Relaxed structures: InGaS3

Films of InGaS3 with (010) faces were cut to different thicknesses. Each has the bulk's composition, and bare surfaces. Indices refer to the conventional cell of the ordered crystal (Cm). The in-plane lattice was held at the bulk's, and all atoms relaxed.

InGaS3 (Cm), relaxed in PBE (GPAW):
{"group": "Cm", "cell": {"a": 16.08, "b": 3.81, "c": 7.381, "beta": 102.25}, "sites": [["Ga", "2a", 0.161, 0.5, 0.3297], ["Ga", "2a", 0.414, 0.5, 0.2077], ["In", "2a", 0.0872, 0, 0.8228], ["In", "2a", 0.3399, 0, 0.6979], ["S", "2a", 0.1715, 0, 0.5609], ["S", "2a", 0.1803, 0, 0.1309], ["S", "2a", 0.319, 0.5, 0.9191], ["S", "2a", 0.3282, 0.5, 0.4317], ["S", "2a", 0.4994, 0, 0.6912], ["S", "2a", 0.4995, 0, 0.2081]]}

The (010) surface of InGaS3 (Cm), 3.8 Å film, relaxed in PBE (GPAW):
20
Lattice="7.3809 -0.0031 0 -3.404 15.7148 0 0 0 14.8995" pbc="T T F"
S 5.67 5.259 5.633
S 2 10.469 5.662
S 2.08 4.7 6.254
S -1.792 11.016 6.284
S -1.561 15.705 6.293
Ga 3.856 6.042 6.643
Ga 3.811 9.669 6.662
S 2.13 15.707 6.921
In 0.084 5.857 7.183
In 0.204 9.848 7.2
In 1.906 1.991 7.7
In -1.618 13.714 7.717
S 3.832 7.849 7.978
Ga 5.513 1.811 8.238
Ga 2.154 13.9 8.256
S -0.09 3.159 8.616
S 0.141 7.848 8.607
S 0.378 12.558 8.645
S 3.702 2.612 9.238
S 3.968 13.116 9.267

The (010) surface of InGaS3 (Cm), 5.7 Å film, relaxed in PBE (GPAW):
30
Lattice="7.3809 -0.0031 0 -3.404 15.7148 0 0 0 16.799" pbc="T T F"
S 1.419 3.834 4.945
S 2.528 11.997 5.217
S -1.487 15.4 6.106
S 5.602 0.138 6.345
S -1.512 10.291 6.343
S 5.142 5.526 6.437
In 1.896 2.043 6.47
In 0.088 4.873 6.687
Ga 2.231 13.639 6.714
Ga 3.749 10.929 6.798
Ga 5.548 1.073 8.4
S 0.006 2.628 8.4
S 3.622 2.614 8.4
Ga 4.08 5.046 8.4
S 1.733 5.911 8.4
S 2.411 9.759 8.4
In -0.184 10.558 8.4
S 3.965 13.007 8.4
S 0.584 13.068 8.4
In -1.424 14.67 8.4
Ga 3.749 10.929 10.001
In 0.088 4.873 10.112
Ga 2.231 13.639 10.085
In 1.896 2.043 10.329
S 5.142 5.526 10.362
S 5.602 0.138 10.454
S -1.512 10.291 10.456
S -1.487 15.4 10.693
S 2.528 11.997 11.582
S 1.419 3.834 11.855

The (010) surface of InGaS3 (Cm), 7.6 Å film, relaxed in PBE (GPAW):
40
Lattice="7.3809 -0.0031 0 -3.404 15.7148 0 0 0 18.6986" pbc="T T F"
S -1.843 15.629 5.727
S 2.574 11.532 5.98
S 1.423 4.646 6.107
S -0.807 10.57 6.144
S 4.859 5.566 6.39
In 1.381 2.142 6.564
S 1.703 15.42 6.839
Ga 4.536 10.78 7.095
Ga 2.464 13.313 7.45
Ga 3.21 4.748 7.629
In 1.018 9.891 7.7
In -0.544 5.235 7.758
In -0.806 14.811 7.839
S 3.453 8.811 7.882
S 3.364 2.438 8.3
S 4.56 12.891 8.324
S -0.198 2.633 8.392
Ga 5.397 1.245 8.532
S -0.026 7.655 8.64
S 0.647 12.874 8.875
S 2.349 5.016 9.823
S -1.728 15.512 10.058
Ga 3.695 9.102 10.166
S -1.9 10.491 10.307
S 6.262 5.034 10.374
S 1.662 10.296 10.399
S 5.155 0.953 10.816
In 0.896 6.953 10.86
In -2.246 13.092 10.94
In 2.72 2.034 10.998
Ga 1.508 12.605 11.07
Ga 4.166 5.456 11.249
Ga 6.238 2.923 11.603
S 3.405 7.562 11.86
In -0.321 10 12.134
S 3.157 13.424 12.308
S 0.895 2.713 12.555
S -0.279 12.504 12.591
S 4.276 3.675 12.718
S -0.141 7.772 12.971
